Relaxed structures: Ca2Au3Zn4Sn

One point defect at a time was put into Ca2Au3Zn4Sn: Ca vacancy; B interstitial. The perfect cell has 30 atoms. Its lattice was held, and the atoms relaxed.

Ca2Au3Zn4Sn (P-4m2), relaxed in r2SCAN:
{"group": "P-4m2", "cell": {"a": 4.296, "c": 11.116}, "sites": [["Au", "1a", 0, 0, 0], ["Au", "2g", 0, 0.5, 0.3688], ["Ca", "2g", 0, 0.5, 0.7444], ["Sn", "1b", 0.5, 0.5, 0], ["Zn", "1c", 0.5, 0.5, 0.5], ["Zn", "1d", 0, 0, 0.5], ["Zn", "2g", 0, 0.5, 0.1449]]}

Ca2Au3Zn4Sn (P-4m2), relaxed in PBEsol:
{"group": "P-4m2", "cell": {"a": 4.226, "c": 11.24}, "sites": [["Au", "1a", 0, 0, 0], ["Au", "2g", 0, 0.5, 0.3668], ["Ca", "2g", 0, 0.5, 0.743], ["Sn", "1b", 0.5, 0.5, 0], ["Zn", "1c", 0.5, 0.5, 0.5], ["Zn", "1d", 0, 0, 0.5], ["Zn", "2g", 0, 0.5, 0.1461]]}

Ca2Au3Zn4Sn (P-4m2), relaxed in r2SCAN+rVV10:
{"group": "P-4m2", "cell": {"a": 4.263, "c": 11.111}, "sites": [["Au", "1a", 0, 0, 0], ["Au", "2g", 0, 0.5, 0.3684], ["Ca", "2g", 0, 0.5, 0.7445], ["Sn", "1b", 0.5, 0.5, 0], ["Zn", "1c", 0.5, 0.5, 0.5], ["Zn", "1d", 0, 0, 0.5], ["Zn", "2g", 0, 0.5, 0.1453]]}

A neutral Ca vacancy in Ca2Au3Zn4Sn (P-4m2), 30-atom cell, relaxed in r2SCAN:
29
Lattice="-4.2957 -4.2957 0 -8.5913 4.2957 0 0 0 -11.1163" pbc="T T T"
Sn -10.715 2.113 -11.064
Sn -6.468 2.183 -11.064
Zn -6.497 0.026 -9.515
Zn -2.094 -0.026 -9.515
Zn -10.739 0 -9.422
Ca -4.283 -2.136 -8.298
Ca -4.308 2.136 -8.298
Au -6.394 -0.072 -7.035
Au -2.197 0.072 -7.035
Au -10.739 0 -6.944
Zn -2.108 -2.093 -5.585
Zn -8.55 0.039 -5.588
Zn -0.042 -0.039 -5.588
Zn -6.484 2.093 -5.585
Zn -6.443 -2.148 -5.504
Zn -4.296 0 -5.525
Au -4.264 -2.172 -4.118
Au -8.623 -2.124 -4.118
Au -8.591 2.148 -4.085
Ca -10.739 0 -2.835
Ca -6.456 -0.006 -2.822
Ca -2.135 0.006 -2.822
Zn -4.256 -2.115 -1.62
Zn -8.591 2.148 -1.595
Zn -4.335 2.115 -1.62
Au -4.284 -4.275 -0.068
Au -8.603 -0.02 -0.068
Sn -6.443 -2.148 -0.019
Au -4.296 0 -0.016

A neutral Ca vacancy in Ca2Au3Zn4Sn (P-4m2), 30-atom cell, relaxed in PBEsol:
29
Lattice="-4.226 -4.226 0 -8.4527 4.2267 0 0 0 -11.2399" pbc="T T T"
Au -4.226 0 -11.217
Sn -10.54 2.091 -11.203
Sn -6.365 2.137 -11.203
Zn -6.418 0.033 -9.591
Zn -2.034 -0.033 -9.591
Zn -10.566 0.001 -9.533
Ca -4.213 -2.093 -8.373
Ca -4.24 2.093 -8.373
Au -6.3 -0.068 -7.124
Au -10.566 0.001 -7.066
Au -2.153 0.068 -7.124
Zn -2.083 -2.069 -5.653
Zn -6.369 2.07 -5.653
Zn -6.339 -2.113 -5.564
Zn -8.425 0.023 -5.646
Zn -4.226 0 -5.592
Zn -0.027 -0.023 -5.646
Au -8.484 -2.096 -4.13
Au -4.195 -2.13 -4.13
Au -8.453 2.114 -4.125
Ca -10.566 0.001 -2.878
Ca -6.357 -0.01 -2.881
Ca -2.096 0.011 -2.881
Zn -4.193 -2.069 -1.644
Zn -8.453 2.114 -1.645
Zn -4.259 2.07 -1.644
Au -4.214 -4.206 -0.066
Au -8.465 -0.019 -0.066
Sn -6.339 -2.113 -0.007

A neutral Ca vacancy in Ca2Au3Zn4Sn (P-4m2), 30-atom cell, relaxed in r2SCAN+rVV10:
29
Lattice="-4.2626 -4.2626 0 -8.5252 4.2626 0 0 0 -11.1113" pbc="T T T"
Au -4.263 0 -11.109
Sn -10.632 2.103 -11.064
Sn -6.418 2.16 -11.064
Zn -6.458 0.029 -9.498
Zn -2.067 -0.029 -9.498
Zn -10.656 0 -9.424
Ca -4.249 -2.117 -8.29
Ca -4.276 2.117 -8.29
Au -6.35 -0.067 -7.031
Au -10.656 0 -6.96
Au -2.175 0.067 -7.031
Zn -2.09 -2.084 -5.585
Zn -8.492 0.037 -5.587
Zn -6.435 2.084 -5.585
Zn -8.559 4.225 -5.587
Zn -6.394 -2.131 -5.503
Zn -4.263 0 -5.524
Au -4.229 -2.157 -4.11
Au -8.558 -2.106 -4.11
Au -8.525 2.131 -4.08
Ca -10.656 0 -2.834
Ca -6.408 -0.007 -2.828
Ca -2.117 0.007 -2.828
Zn -4.227 -2.093 -1.623
Zn -8.525 2.131 -1.603
Zn -4.299 2.093 -1.623
Au -4.251 -4.241 -0.068
Au -8.537 -0.022 -0.068
Sn -6.394 -2.131 -0.012

A neutral B interstitial in Ca2Au3Zn4Sn (P-4m2), 30-atom cell, relaxed in r2SCAN:
31
Lattice="-4.2957 -4.2957 0 -8.5913 4.2957 0 0 0 -11.1163" pbc="T T T"
Sn -6.579 -2.165 -11.04
Sn -10.686 1.984 -11.028
Sn -6.435 2.271 -11.001
Au -4.504 0.006 -10.909
Au -0.089 -0.047 -10.926
Zn -9.248 -0.063 -9.535
Zn -2.296 -0.086 -9.462
B -11.346 0.135 -9.495
Zn -6.737 0.04 -9.36
Ca -4.446 -2.142 -8.309
Ca -8.567 2.414 -8.131
Ca -4.238 1.876 -7.96
Au -10.767 0.12 -7.391
Au -2.134 -0.071 -6.928
Au -6.506 0.043 -6.812
Zn -4.17 -4.168 -5.62
Zn -8.833 0.043 -5.605
Zn -10.82 2.019 -5.568
Zn -6.477 2.393 -5.626
Zn -6.314 -2.211 -5.507
Zn -4.279 -0.2 -5.501
Au -4.293 2.084 -4.25
Au -8.636 2.258 -4.2
Au -4.254 -2.218 -3.903
Ca -6.506 -0.002 -3.108
Ca -10.678 0.038 -2.839
Ca -2.141 -0.027 -2.829
Zn -4.366 1.901 -1.734
Zn -8.538 2.363 -1.69
Zn -4.331 -2.128 -1.418
Au -8.386 -0.016 -0.783

A neutral B interstitial in Ca2Au3Zn4Sn (P-4m2), 30-atom cell, relaxed in PBEsol:
31
Lattice="-4.226 -4.226 0 -8.4527 4.2267 0 0 0 -11.2399" pbc="T T T"
Sn -10.52 1.96 -11.158
Sn -6.486 -2.135 -11.146
Sn -6.335 2.242 -11.105
Au -4.413 -0.013 -11.048
Au -0.091 -0.031 -11.03
Zn -9.054 -0.057 -9.658
B -11.147 0.148 -9.596
Zn -2.264 -0.086 -9.54
Zn -6.573 0.039 -9.455
Ca -4.377 -2.107 -8.389
Ca -8.415 2.377 -8.225
Ca -4.173 1.863 -8.028
Au -10.571 0.137 -7.505
Au -2.106 -0.086 -7.022
Au -6.414 0.036 -6.912
Zn -12.546 0.115 -5.704
Zn -8.695 0.056 -5.657
Zn -6.385 2.363 -5.706
Zn -6.23 -2.186 -5.567
Zn -4.219 -0.196 -5.557
Zn -10.635 1.979 -5.621
Au -4.248 2.058 -4.263
Au -8.488 2.236 -4.206
Au -4.195 -2.205 -3.945
Ca -6.419 -0.013 -3.155
Ca -10.491 0.044 -2.876
Ca -2.13 -0.037 -2.874
Zn -4.312 1.839 -1.753
Zn -8.397 2.358 -1.706
Zn -4.282 -2.105 -1.465
Au -8.249 -0.016 -0.798

A neutral B interstitial in Ca2Au3Zn4Sn (P-4m2), 30-atom cell, relaxed in r2SCAN+rVV10:
31
Lattice="-4.2626 -4.2626 0 -8.5252 4.2626 0 0 0 -11.1113" pbc="T T T"
Sn -6.531 -2.15 -11.025
Sn -10.607 1.975 -11.03
Sn -6.389 2.255 -10.992
Au -4.462 0.004 -10.908
Au -0.095 -0.039 -10.934
Zn -9.165 -0.062 -9.532
B -11.258 0.139 -9.494
Zn -2.276 -0.088 -9.449
Zn -6.67 0.042 -9.353
Ca -4.414 -2.122 -8.302
Ca -8.496 2.393 -8.129
Ca -4.206 1.865 -7.956
Au -10.676 0.124 -7.395
Au -2.117 -0.08 -6.928
Au -6.463 0.044 -6.813
Zn -8.768 0.044 -5.596
Zn -12.659 0.124 -5.624
Zn -10.735 1.998 -5.56
Zn -6.428 2.379 -5.627
Zn -6.269 -2.198 -5.507
Zn -4.248 -0.2 -5.5
Au -4.263 2.067 -4.238
Au -8.566 2.244 -4.19
Au -4.227 -2.207 -3.901
Ca -6.46 -0.005 -3.106
Ca -10.594 0.037 -2.835
Ca -2.132 -0.031 -2.823
Zn -4.336 1.878 -1.731
Zn -8.472 2.35 -1.692
Zn -4.307 -2.107 -1.427
Au -8.318 -0.017 -0.778
